Relaxed structures: GdCoC

The amount of Y in GdCoC was varied, by putting it in place of one Gd atom in cells of 24 and 12 atoms. In each cell the atoms and the lattice relaxed.

GdCoC (P42/mmc), spin-polarized, relaxed in r2SCAN:
{"group": "P4_2/mmc", "cell": {"a": 3.636, "c": 7.048}, "sites": [["C", "2c", 0, 0.5, 0], ["Co", "2b", 0.5, 0.5, 0], ["Gd", "2e", 0, 0, 0.25]]}

GdCoC (P42/mmc), spin-polarized, relaxed in HSE06 (doubtful):
{"group": "P4_2/mmc", "cell": {"a": 3.735, "c": 6.956}, "sites": [["C", "2c", 0, 0.5, 0], ["Co", "2b", 0.5, 0.5, 0], ["Gd", "2e", 0, 0, 0.25]]}

Y substituting for Gd in GdCoC (P42/mmc), 12.5% Y, spin-polarized, relaxed in PBEsol:
{"group": "I-4m2", "cell": {"a": 7.167, "c": 13.914}, "sites": [["C", "8i", 0, 0.2487, 0.8754], ["C", "8i", 0, 0.2503, 0.3753], ["Co", "16j", 0.2484, 0.25, 0.1243], ["Gd", "2b", 0, 0, 0.5], ["Gd", "2c", 0, 0.5, 0.25], ["Gd", "2d", 0, 0.5, 0.75], ["Gd", "4e", 0, 0, 0.2501], ["Gd", "4f", 0, 0.5, 0.5002], ["Y", "2a", 0, 0, 0]]}

Y substituting for Gd in GdCoC (P42/mmc), 12.5% Y, spin-polarized, relaxed in r2SCAN:
{"group": "I-4m2", "cell": {"a": 7.273, "c": 14.071}, "sites": [["C", "8i", 0, 0.249, 0.8753], ["C", "8i", 0, 0.2504, 0.3752], ["Co", "16j", 0.2485, 0.2499, 0.1243], ["Gd", "2b", 0, 0, 0.5], ["Gd", "2c", 0, 0.5, 0.25], ["Gd", "2d", 0, 0.5, 0.75], ["Gd", "4e", 0, 0, 0.25], ["Gd", "4f", 0, 0.5, 0.5003], ["Y", "2a", 0, 0, 0]]}

Y substituting for Gd in GdCoC (P42/mmc), 12.5% Y, spin-polarized, relaxed in HSE06 (doubtful):
{"group": "I-4m2", "cell": {"a": 7.467, "c": 13.871}, "sites": [["C", "8i", 0, 0.249, 0.8754], ["C", "8i", 0, 0.2503, 0.3752], ["Co", "16j", 0.2486, 0.2499, 0.1243], ["Gd", "2b", 0, 0, 0.5], ["Gd", "2c", 0, 0.5, 0.25], ["Gd", "2d", 0, 0.5, 0.75], ["Gd", "4e", 0, 0, 0.2497], ["Gd", "4f", 0, 0.5, 0.5001], ["Y", "2a", 0, 0, 0]]}

Y substituting for Gd in GdCoC (P42/mmc), 25% Y, spin-polarized, relaxed in PBEsol:
{"group": "I-42m", "cell": {"a": 5.067, "c": 13.888}, "sites": [["C", "8i", 0.2489, 0.2489, 0.3756], ["Co", "8h", 0, 0.5, 0.1236], ["Gd", "2a", 0, 0, 0], ["Gd", "4e", 0, 0, 0.25], ["Y", "2b", 0, 0, 0.5]]}

Y substituting for Gd in GdCoC (P42/mmc), 25% Y, spin-polarized, relaxed in r2SCAN:
{"group": "I-42m", "cell": {"a": 5.138, "c": 14.042}, "sites": [["C", "8i", 0.2493, 0.2493, 0.3755], ["Co", "8h", 0, 0.5, 0.1236], ["Gd", "2a", 0, 0, 0], ["Gd", "4e", 0, 0, 0.25], ["Y", "2b", 0, 0, 0.5]]}

Y substituting for Gd in GdCoC (P42/mmc), 25% Y, spin-polarized, relaxed in HSE06 (doubtful):
{"group": "I-42m", "cell": {"a": 5.274, "c": 13.84}, "sites": [["C", "8i", 0.2492, 0.2492, 0.3756], ["Co", "8h", 0, 0.5, 0.1236], ["Gd", "2a", 0, 0, 0], ["Gd", "4e", 0, 0, 0.2501], ["Y", "2b", 0, 0, 0.5]]}
